Relaxed structures: BN

A uniaxial stress strained BN along [1-100]. Positive strain is tensile. The atoms and the rest of the lattice relaxed, so that the only stress is the imposed one.

BN (P63/mmc), relaxed in LDA (SIESTA):
{"group": "P6_3/mmc", "cell": {"a": 2.505, "c": 6.211}, "sites": [["B", "2c", "1/3", "2/3", 0.25], ["N", "2d", "1/3", "2/3", 0.75]]}

BN (P63/mmc), +1.2% uniaxial strain along [1-100], relaxed in r2SCAN+rVV10 (VASP):
{"group": "Cmcm", "cell": {"a": 2.496, "b": 4.386, "c": 6.457}, "sites": [["B", "4c", 0, 0.3315, 0.25], ["N", "4c", 0, 0.3361, 0.75]]}

BN (P63/mmc), +1.2% uniaxial strain along [1-100], relaxed in rev-vdW-DF2 (Quantum ESPRESSO):
{"group": "Cmcm", "cell": {"a": 2.506, "b": 4.404, "c": 6.543}, "sites": [["B", "4c", 0, 0.3317, 0.25], ["N", "4c", 0, 0.3359, 0.75]]}

BN (P63/mmc), +1.2% uniaxial strain along [1-100], relaxed in LDA (SIESTA):
{"group": "Cmcm", "cell": {"a": 2.498, "b": 4.391, "c": 6.208}, "sites": [["B", "4c", 0, 0.3312, 0.25], ["N", "4c", 0, 0.3365, 0.75]]}

BN (P63/mmc), +2.4% uniaxial strain along [1-100], relaxed in r2SCAN+rVV10 (VASP) (doubtful: two programs disagree under rev-vdW-DF2):
{"group": "Cmcm", "cell": {"a": 2.491, "b": 4.438, "c": 6.455}, "sites": [["B", "4c", 0, 0.3295, 0.25], ["N", "4c", 0, 0.3388, 0.75]]}

BN (P63/mmc), +2.4% uniaxial strain along [1-100], relaxed in rev-vdW-DF2 (Quantum ESPRESSO) (doubtful: two programs disagree under rev-vdW-DF2):
{"group": "Cmcm", "cell": {"a": 2.501, "b": 4.456, "c": 6.541}, "sites": [["B", "4c", 0, 0.33, 0.25], ["N", "4c", 0, 0.3382, 0.75]]}

BN (P63/mmc), +2.4% uniaxial strain along [1-100], relaxed in LDA (SIESTA):
{"group": "Cmcm", "cell": {"a": 2.491, "b": 4.443, "c": 6.209}, "sites": [["B", "4c", 0, 0.3292, 0.25], ["N", "4c", 0, 0.3394, 0.75]]}

BN (P63/mmc), +3.6% uniaxial strain along [1-100], relaxed in r2SCAN+rVV10 (VASP):
{"group": "Cmcm", "cell": {"a": 2.485, "b": 4.49, "c": 6.454}, "sites": [["B", "4c", 0, 0.3274, 0.25], ["N", "4c", 0, 0.3414, 0.75]]}

BN (P63/mmc), +3.6% uniaxial strain along [1-100], relaxed in rev-vdW-DF2 (Quantum ESPRESSO):
{"group": "Cmcm", "cell": {"a": 2.495, "b": 4.509, "c": 6.53}, "sites": [["B", "4c", 0, 0.3282, 0.25], ["N", "4c", 0, 0.3405, 0.75]]}

BN (P63/mmc), +3.6% uniaxial strain along [1-100], relaxed in LDA (SIESTA):
{"group": "Cmcm", "cell": {"a": 2.485, "b": 4.495, "c": 6.202}, "sites": [["B", "4c", 0, 0.3285, 0.25], ["N", "4c", 0, 0.3409, 0.75]]}

BN (P63/mmc), +3.6% uniaxial strain along [1-100], other dimensions held, relaxed in r2SCAN+rVV10 (VASP):
{"group": "Cmcm", "cell": {"a": 2.502, "b": 4.49, "c": 6.462}, "sites": [["B", "4c", 0, 0.3281, 0.25], ["N", "4c", 0, 0.3402, 0.75]]}

BN (P63/mmc), +3.6% uniaxial strain along [1-100], other dimensions held, relaxed in rev-vdW-DF2 (Quantum ESPRESSO):
{"group": "Cmcm", "cell": {"a": 2.513, "b": 4.509, "c": 6.543}, "sites": [["B", "4c", 0, 0.3279, 0.25], ["N", "4c", 0, 0.3404, 0.75]]}

BN (P63/mmc), +3.6% uniaxial strain along [1-100], other dimensions held, relaxed in LDA (SIESTA):
{"group": "Cmcm", "cell": {"a": 2.505, "b": 4.495, "c": 6.21}, "sites": [["B", "4c", 0, 0.3294, 0.25], ["N", "4c", 0, 0.3394, 0.75]]}
